Relaxed structures: NaNCO

Hydrostatic pressure was applied to NaNCO. The atoms and the lattice relaxed at each pressure.

NaNCO (R3m), at 4 GPa, relaxed in PBEsol (VASP):
{"group": "R3m", "cell": {"a": 3.397, "c": 15.067}, "sites": [["C", "3a", 0, 0, 0.9986], ["N", "3a", 0, 0, 0.0774], ["Na", "3a", 0, 0, 0.4967], ["O", "3a", 0, 0, 0.9173]]}

NaNCO (R3m), at 4 GPa, relaxed in LDA (SIESTA):
{"group": "R3m", "cell": {"a": 3.288, "c": 15.005}, "sites": [["C", "3a", 0, 0, 0.0019], ["N", "3a", 0, 0, 0.9217], ["Na", "3a", 0, 0, 0.5025], ["O", "3a", 0, 0, 0.084]]}

NaNCO (R3m), at 8 GPa, relaxed in PBEsol (VASP):
{"group": "R3m", "cell": {"a": 3.265, "c": 15.079}, "sites": [["C", "3a", 0, 0, 0.9984], ["N", "3a", 0, 0, 0.0769], ["Na", "3a", 0, 0, 0.4974], ["O", "3a", 0, 0, 0.9172]]}

NaNCO (R3m), at 8 GPa, relaxed in LDA (SIESTA):
{"group": "R3m", "cell": {"a": 3.177, "c": 15.033}, "sites": [["C", "3a", 0, 0, 0.002], ["N", "3a", 0, 0, 0.9222], ["Na", "3a", 0, 0, 0.5021], ["O", "3a", 0, 0, 0.0838]]}

NaNCO (R3m), at 12 GPa, relaxed in PBEsol (VASP):
{"group": "R3m", "cell": {"a": 3.166, "c": 15.102}, "sites": [["C", "3a", 0, 0, 0.9983], ["N", "3a", 0, 0, 0.0765], ["Na", "3a", 0, 0, 0.4978], ["O", "3a", 0, 0, 0.9174]]}

NaNCO (R3m), at 12 GPa, relaxed in LDA (SIESTA):
{"group": "R3m", "cell": {"a": 3.093, "c": 15.054}, "sites": [["C", "3a", 0, 0, 0.002], ["N", "3a", 0, 0, 0.9226], ["Na", "3a", 0, 0, 0.5018], ["O", "3a", 0, 0, 0.0835]]}
